Relaxed structures: SbAsP2

Shear strain was applied to SbAsP2 between [010] and [100]. The strain is the decrease of the right angle between them, in hundredths of a radian. Indices refer to the conventional cell of the ordered crystal (P1). Only the atoms relaxed in the strained cells.

SbAsP2 (P1), +2.25% shear strain between [010] and [100], relaxed in PBE+D3(BJ) (VASP):
4
Lattice="0.0422 3.7322 -0.0003 -4.1862 -0.0471 0 -0.0119 1.8806 5.4603" pbc="T T T"
Sb -0.174 3.718 1.335
P -1.932 1.864 1.691
P -3.871 3.715 3.891
As -2.334 1.835 4.002

SbAsP2 (P1), +4.5% shear strain between [010] and [100], relaxed in PBE+D3(BJ) (VASP):
4
Lattice="0.0842 3.7322 -0.0003 -4.1862 -0.0941 0 0.0093 1.8803 5.4603" pbc="T T T"
Sb -0.133 3.696 1.33
P -1.909 1.855 1.696
P -3.829 3.69 3.887
As -2.314 1.796 4.006

SbAsP2 (P1), +6.75% shear strain between [010] and [100], relaxed in PBE+D3(BJ) (VASP):
4
Lattice="0.1262 3.7322 -0.0003 -4.1862 -0.1412 0 0.0305 1.8799 5.4603" pbc="T T T"
Sb -0.093 3.674 1.323
P -1.884 1.846 1.705
P -3.786 3.664 3.88
As -2.296 1.757 4.012
